Crystal record: Li4NiHg2Sn (R3m)

The starting structure is that of Li2AuIn (F-43m), with In replaced by equal parts of Hg and Sn and Au replaced by equal parts of Ni and Hg in one ordered arrangement.

How was it computed?
Structure relaxed by r2SCAN in the program VASP. Relaxed separately: PBEsol (VASP) and the machine-learned potential PET-OMat-S.

Computing times, on virtual CPUs of a shared Intel Xeon server
Method | k-points | One run
r2SCAN (VASP) | 10×10×10 | not given
r2SCAN (GPAW) | 10×10×10 | 12 min on 8 CPUs
PBEsol (VASP) | 10×10×10 | not given
LAK (VASP) | 10×10×10 | not given
PET-OMat-S | n/a | under 1 s on 1 CPU
One run is the wall time to compute the 8-atom cell from scratch, at fixed geometry with those k-points, plus any analysis of its bands, orbitals and charges, which differs between methods.

The properties listed below are for a state with no moment on Ni. The density of states is a broadened average over interpolated bands, and can be 20% or more from the value at the Fermi level itself.

Where are the atoms?
Trigonal, R3m (No. 160, hexagonal axes), with a = 4.485 Å, c = 22.605 Å
Li 3a (0, 0, 0.6304), 3a (0, 0, 0.2450), 3a (0, 0, 0.1254), 3a (0, 0, 0.7570)
Ni 3a (0, 0, 0.8683)
Sn 3a (0, 0, 0.5106)
Hg 3a (0, 0, 0.9845), 3a (0, 0, 0.3788)

What does the calculation predict?
Property | Method and value
Formation energy (eV/atom) | r2SCAN gives −0.335, PBEsol gives −0.363, PET-OMat-S gives −0.324
Volume per atom (Å³) | r2SCAN gives 16.41, PBEsol gives 16.08, PET-OMat-S gives 16.83
Bulk modulus (GPa) | PET-OMat-S gives 48
Density of states at E_F (states/eV per atom) | r2SCAN gives 0.32, PBEsol gives 0.34
Shear modulus (GPa) | PET-OMat-S gives 20
Debye temperature from elasticity (K) | PET-OMat-S gives 210
Highest phonon at Γ (cm⁻¹) | PET-OMat-S gives 361

It has no band gap in r2SCAN.

What is known of its stability?
At 0 K, local-orbital PBEsol in the program SIESTA finds no imaginary vibration at the zone centre.